Relaxed structures: Hf2CrPt

In Hf2CrPt, every Pt atom was replaced by Ni or Ir. Each began in the structure of Hf2CrPt, and the atoms and the lattice relaxed within its symmetry.

Hf2CrPt (P4/mmm), spin-polarized, relaxed in PBEsol (our DFT code):
{"group": "P4/mmm", "cell": {"a": 3.245, "c": 6.358}, "sites": [["Cr", "1c", 0.5, 0.5, 0], ["Hf", "2g", 0, 0, 0.2383], ["Pt", "1d", 0.5, 0.5, 0.5]]}

Hf2CrPt (P4/mmm), spin-polarized, relaxed in OFR2 (VASP):
{"group": "P4/mmm", "cell": {"a": 3.252, "c": 6.35}, "sites": [["Cr", "1c", 0.5, 0.5, 0], ["Hf", "2g", 0, 0, 0.2392], ["Pt", "1d", 0.5, 0.5, 0.5]]}

Hf2CrPt (P4/mmm), spin-polarized, relaxed in HSE06 (our DFT code):
{"group": "P4/mmm", "cell": {"a": 3.308, "c": 6.46}, "sites": [["Cr", "1c", 0.5, 0.5, 0], ["Hf", "2g", 0, 0, 0.2478], ["Pt", "1d", 0.5, 0.5, 0.5]]}

Hf2CrNi (P4/mmm), spin-polarized, relaxed in PBEsol (our DFT code):
{"group": "P4/mmm", "cell": {"a": 3.16, "c": 6.265}, "sites": [["Cr", "1c", 0.5, 0.5, 0], ["Hf", "2g", 0, 0, 0.2466], ["Ni", "1d", 0.5, 0.5, 0.5]]}

Hf2CrNi (P4/mmm), spin-polarized, relaxed in OFR2 (VASP):
{"group": "P4/mmm", "cell": {"a": 3.165, "c": 6.29}, "sites": [["Cr", "1c", 0.5, 0.5, 0], ["Hf", "2g", 0, 0, 0.2479], ["Ni", "1d", 0.5, 0.5, 0.5]]}

Hf2CrIr (P4/mmm), spin-polarized, relaxed in PBEsol (our DFT code):
{"group": "P4/mmm", "cell": {"a": 3.199, "c": 6.432}, "sites": [["Cr", "1c", 0.5, 0.5, 0], ["Hf", "2g", 0, 0, 0.2428], ["Ir", "1d", 0.5, 0.5, 0.5]]}

Hf2CrIr (P4/mmm), spin-polarized, relaxed in OFR2 (VASP):
{"group": "P4/mmm", "cell": {"a": 3.206, "c": 6.44}, "sites": [["Cr", "1c", 0.5, 0.5, 0], ["Hf", "2g", 0, 0, 0.2444], ["Ir", "1d", 0.5, 0.5, 0.5]]}

Hf2CrIr (P4/mmm), spin-polarized, relaxed in HSE06 (our DFT code):
{"group": "P4/mmm", "cell": {"a": 3.24, "c": 6.564}, "sites": [["Cr", "1c", 0.5, 0.5, 0], ["Hf", "2g", 0, 0, 0.2489], ["Ir", "1d", 0.5, 0.5, 0.5]]}

Hf2CrNi (P4/mmm), held on the lattice of Hf2CrPt, spin-polarized, relaxed in r2SCAN (our DFT code):
{"group": "P4/mmm", "cell": {"a": 3.285, "c": 6.403}, "sites": [["Cr", "1c", 0.5, 0.5, 0], ["Hf", "2g", 0, 0, 0.2549], ["Ni", "1d", 0.5, 0.5, 0.5]]}

Hf2CrNi (P4/mmm), held on the lattice of Hf2CrPt, spin-polarized, relaxed in PBEsol (our DFT code):
{"group": "P4/mmm", "cell": {"a": 3.245, "c": 6.358}, "sites": [["Cr", "1c", 0.5, 0.5, 0], ["Hf", "2g", 0, 0, 0.2466], ["Ni", "1d", 0.5, 0.5, 0.5]]}

Hf2CrNi (P4/mmm), held on the lattice of Hf2CrPt, spin-polarized, relaxed in OFR2 (VASP):
{"group": "P4/mmm", "cell": {"a": 3.252, "c": 6.35}, "sites": [["Cr", "1c", 0.5, 0.5, 0], ["Hf", "2g", 0, 0, 0.2482], ["Ni", "1d", 0.5, 0.5, 0.5]]}

Hf2CrNi (P4/mmm), held on the lattice of Hf2CrPt, spin-polarized, relaxed in HSE06 (our DFT code) (doubtful):
{"group": "P4/mmm", "cell": {"a": 3.308, "c": 6.461}, "sites": [["Cr", "1c", 0.5, 0.5, 0], ["Hf", "2g", 0, 0, 0.2607], ["Ni", "1d", 0.5, 0.5, 0.5]]}
